Relaxed structures: FePS3

One point defect at a time was put into a sheet of FePS3: P vacancy; Fe vacancy; P-on-Fe antisite. The perfect cell has 30 atoms. Its lattice was held, and the atoms relaxed.

A sheet of FePS3, relaxed in PBEsol (GPAW):
30
Lattice="0 9.8665 0 -8.5447 -4.9333 0 0 0 16.119" pbc="T T F"
S -7.496 -3.118 6.69
S -4.648 -1.816 6.69
S -7.793 0 6.69
S -2.097 0 6.69
S -4.648 1.816 6.69
S -7.496 3.118 6.69
S -1.8 3.118 6.69
S -4.945 4.933 6.69
S -1.8 6.749 6.69
P -5.696 0 6.993
P 0 0 6.993
P -2.848 4.933 6.993
Fe -5.696 -3.289 8.059
Fe -2.848 -1.644 8.059
Fe -2.848 1.644 8.059
Fe -5.696 3.289 8.059
Fe 0 3.289 8.059
Fe 0 6.578 8.059
P -5.696 0 9.126
P 0 0 9.126
P -2.848 4.933 9.126
S -6.745 -1.816 9.429
S -3.6 0 9.429
S -6.745 1.816 9.429
S -1.048 1.816 9.429
S -3.897 3.118 9.429
S -6.448 4.933 9.429
S -0.752 4.933 9.429
S -3.897 6.749 9.429
S -1.048 8.051 9.429

A neutral P vacancy in a sheet of FePS3, 30-atom cell, spin-polarized, relaxed in PBEsol (GPAW):
29
Lattice="0 9.8665 0 -8.5447 -4.9333 0 0 0 16.119" pbc="T T F"
S -7.517 -3.153 6.605
S -2.056 0 6.605
S -7.517 3.153 6.605
S -4.664 -1.787 6.729
S -7.76 0 6.729
S -4.664 1.787 6.729
S -1.868 3.236 6.941
S -4.808 4.933 6.941
S -1.868 6.631 6.941
P 0 0 6.957
P -5.696 0 7.09
Fe -5.769 -3.247 8.096
Fe -8.472 -1.686 8.096
Fe -2.848 -1.561 8.096
Fe -2.848 1.561 8.096
Fe -8.472 1.686 8.096
Fe -5.769 3.247 8.096
P -2.848 4.933 8.096
P 0 0 9.103
P -5.696 0 9.236
S -3.828 3.236 9.251
S -0.888 4.933 9.251
S -3.828 6.631 9.251
S -1.032 1.788 9.464
S -6.481 4.933 9.464
S -1.032 8.079 9.464
S -6.724 -1.781 9.588
S -3.64 0 9.588
S -6.724 1.781 9.588

A neutral Fe vacancy in a sheet of FePS3, 30-atom cell, spin-polarized, relaxed in PBEsol (GPAW):
29
Lattice="0 9.8665 0 -8.5447 -4.9333 0 0 0 16.119" pbc="T T F"
S -7.579 -3.202 6.544
S -4.68 -1.702 6.544
S -4.83 4.904 6.544
S -7.753 -0.01 6.692
S -2.138 -0.044 6.719
S -4.666 1.873 6.719
S -1.741 3.104 6.719
S -7.507 3.157 6.692
S -1.829 6.72 6.692
P -5.655 0.005 6.99
P -0.025 0.034 6.99
P -2.865 4.895 6.99
Fe -8.47 -1.687 8.059
Fe -2.923 -1.687 8.059
Fe -2.848 1.644 8.065
Fe -5.696 3.375 8.059
Fe 0 6.578 8.053
P -5.738 0.005 9.129
P -8.528 4.895 9.129
P -2.823 4.967 9.129
S -3.64 -0.01 9.427
S -1.019 1.786 9.427
S -6.727 1.873 9.4
S -3.885 3.157 9.427
S -0.71 4.889 9.4
S -1.107 8.037 9.4
S -6.713 -1.702 9.575
S -6.563 4.904 9.575
S -3.814 6.664 9.575

A neutral P-on-Fe antisite in a sheet of FePS3, 30-atom cell, spin-polarized, relaxed in PBEsol (GPAW):
30
Lattice="0 9.8665 0 -8.5447 -4.9333 0 0 0 16.119" pbc="T T F"
S -7.609 -3.183 6.574
S -4.649 -1.686 6.574
S -4.832 4.869 6.574
S -7.808 -0.014 6.693
S -2.161 -0.016 6.706
S -4.63 1.88 6.706
S -7.477 3.112 6.693
S -1.754 3.07 6.706
S -1.805 6.769 6.693
P -5.721 0.068 6.979
P -2.777 4.92 6.979
P -0.046 9.812 6.979
Fe 0 6.578 8.049
P -5.696 -3.289 8.059
Fe -8.503 -1.669 8.059
Fe -2.89 -1.669 8.059
Fe -2.848 1.644 8.07
Fe -5.696 3.337 8.059
P -0.071 -0.013 9.139
P -5.672 0.068 9.139
P -2.802 4.878 9.139
S -3.585 -0.014 9.426
S -1.043 1.836 9.426
S -6.763 1.88 9.413
S -3.916 3.112 9.426
S -0.687 4.917 9.413
S -1.094 8.003 9.413
S -6.744 -1.686 9.545
S -6.561 4.869 9.545
S -3.784 6.683 9.545
